Relaxed structures: GeSi2N4

One point defect at a time was put into GeSi2N4: N vacancy (site 2 of 4); H interstitial. The perfect cell has 28 atoms. Its lattice was held, and the atoms relaxed.

A neutral N vacancy (site 2 of 4) in GeSi2N4 (P21/m), 28-atom cell, spin-polarized, relaxed in LDA (Quantum ESPRESSO):
27
Lattice="0 -5.8943 0 7.6889 0 0.0171 -3.8297 2.9472 6.7029" pbc="T T T"
N 5.286 -5.158 0.128
N 5.288 -2.21 0.123
Ge 5.26 -3.679 1.163
Ge 5.26 -0.742 1.163
Si 2.231 -3.676 1.594
Si 2.231 -0.745 1.594
N 1.425 0.737 2.049
N 1.419 -2.21 2.067
N -0.966 -3.682 2.257
N 3.827 -3.699 2.304
N -0.966 -0.738 2.257
N 3.827 -0.722 2.304
Si -0.167 0.737 2.722
Si -0.173 -2.21 2.754
Si 4.094 -3.651 4.016
Si 4.094 -0.769 4.016
N -0.019 0.737 4.429
N 0.082 -2.21 4.454
N 4.88 -2.21 4.482
N 2.48 -3.707 4.695
N 2.48 -0.714 4.695
Si 1.665 -2.21 5.119
Si 1.576 0.737 5.107
Ge -1.668 0.737 5.374
Ge -1.358 -2.21 5.591
N -1.452 -0.695 6.581
N -1.452 2.168 6.581

A neutral H interstitial in GeSi2N4 (P21/m), 28-atom cell, relaxed in LDA (Quantum ESPRESSO):
29
Lattice="0 -5.8943 0 7.6889 0 0.0171 -3.8297 2.9472 6.7029" pbc="T T T"
N 5.375 -5.1 0.047
N 5.375 -2.166 0.047
H 0.729 -0.686 0.043
Ge 5.327 -3.633 1.098
Ge 5.339 -0.686 1.073
Si 2.296 -3.633 1.578
Si 2.233 -0.686 1.712
N 1.488 -2.192 2.111
N 1.488 0.82 2.111
N -0.908 -3.633 2.208
N 3.89 -3.633 2.209
N -0.885 -0.686 2.169
N 3.877 -0.686 2.169
Si -0.133 -2.165 2.716
Si -0.133 0.793 2.716
Si 4.155 -3.633 3.903
Si 4.166 -0.686 3.894
N 4.956 -2.156 4.35
N 0.147 -2.117 4.397
N 0.147 0.745 4.397
N 4.956 0.784 4.35
N 2.584 -3.633 4.649
N 2.577 -0.686 4.6
Si 1.74 -2.154 5.032
Si 1.74 0.782 5.032
Ge -1.308 -2.2 5.538
Ge -1.308 0.828 5.538
N -1.395 -0.686 6.562
N -2.039 2.261 6.685
